Relaxed structures: BaZrO3

A uniaxial stress strained BaZrO3 along [110]. Positive strain is tensile. The atoms and the rest of the lattice relaxed, so that the only stress is the imposed one.

BaZrO3 (Pm-3m), -0.8% uniaxial strain along [110], relaxed in PBEsol (VASP):
{"group": "Cmmm", "cell": {"a": 5.879, "b": 5.943, "c": 4.196}, "sites": [["Ba", "2c", 0, 0.5, 0.5], ["O", "2d", 0, 0, 0.5], ["O", "4e", 0.25, 0.25, 0], ["Zr", "2a", 0, 0, 0]]}

BaZrO3 (Pm-3m), -1.6% uniaxial strain along [110], relaxed in PBEsol (VASP):
{"group": "Cmmm", "cell": {"a": 5.832, "b": 5.961, "c": 4.202}, "sites": [["Ba", "2c", 0, 0.5, 0.5], ["O", "2d", 0, 0, 0.5], ["O", "4e", 0.25, 0.25, 0], ["Zr", "2a", 0, 0, 0]]}

BaZrO3 (Pm-3m), -2.4% uniaxial strain along [110], relaxed in PBEsol (VASP):
{"group": "Cmmm", "cell": {"a": 5.784, "b": 5.978, "c": 4.208}, "sites": [["Ba", "2c", 0, 0.5, 0.5], ["O", "2d", 0, 0, 0.5], ["O", "4e", 0.25, 0.25, 0], ["Zr", "2a", 0, 0, 0]]}

BaZrO3 (Pm-3m), -2.4% uniaxial strain along [110], other dimensions held, relaxed in PBEsol (VASP):
{"group": "Cmmm", "cell": {"a": 5.784, "b": 5.926, "c": 4.191}, "sites": [["Ba", "2c", 0, 0.5, 0.5], ["O", "2d", 0, 0, 0.5], ["O", "4e", 0.25, 0.25, 0], ["Zr", "2a", 0, 0, 0]]}
